Computed properties of Zr2NbO6 (Immm)

Zr2NbO6 was derived from Zr2TiO6 (Immm; itself made from ZrO2 by substitution) by replacing Ti by Nb.

Method
PBEsol: plane-wave DFT (VASP), gave the structure
SevenNet-l3i5: machine-learned potential, relaxed for itself

Computing times, on virtual CPUs of a shared server
Method | k-points | One run
PBEsol (VASP) | 9×9×9 | 3.1 min on 2 CPUs
SevenNet-l3i5 | n/a | under 1 s on 1 CPU
One run is the wall time to compute the 9-atom cell from scratch, at fixed geometry with those k-points, plus any analysis of its bands, orbitals and charges, which differs between methods.

A machine-learned potential finds that this structure, once disturbed, distorts and gains at least 18 meV per atom. The density of states is a broadened average over interpolated bands, and can be 20% or more from the value at the Fermi level itself.

Structure
{"space_group": "Immm (No. 71)", "abc_angstrom": [3.562, 5.008, 10.69], "angles": [90, 90, 90], "sites": [["O", "8l", 0, 0.2472, 0.3351], ["O", "4g", 0, 0.2577, 0], ["Nb", "2c", 0, 0, 0.5], ["Zr", "4i", 0, 0, 0.166]]}

Stability
At 0 K, SevenNet-l3i5 finds it unstable, with imaginary vibration in a supercell of 72 atoms (down to 213i cm⁻¹).

Properties
Property | PBEsol | SevenNet-l3i5
Formation energy (eV/atom) | −3.148 | −2.907
Volume per atom (Å³) | 10.59 | 11.20
Bulk modulus (GPa) | n/a | 265
Density of states at E_F (states/eV per atom) | 0.62 | n/a

It has no band gap in PBEsol, and the states at the Fermi level are mainly Nb d.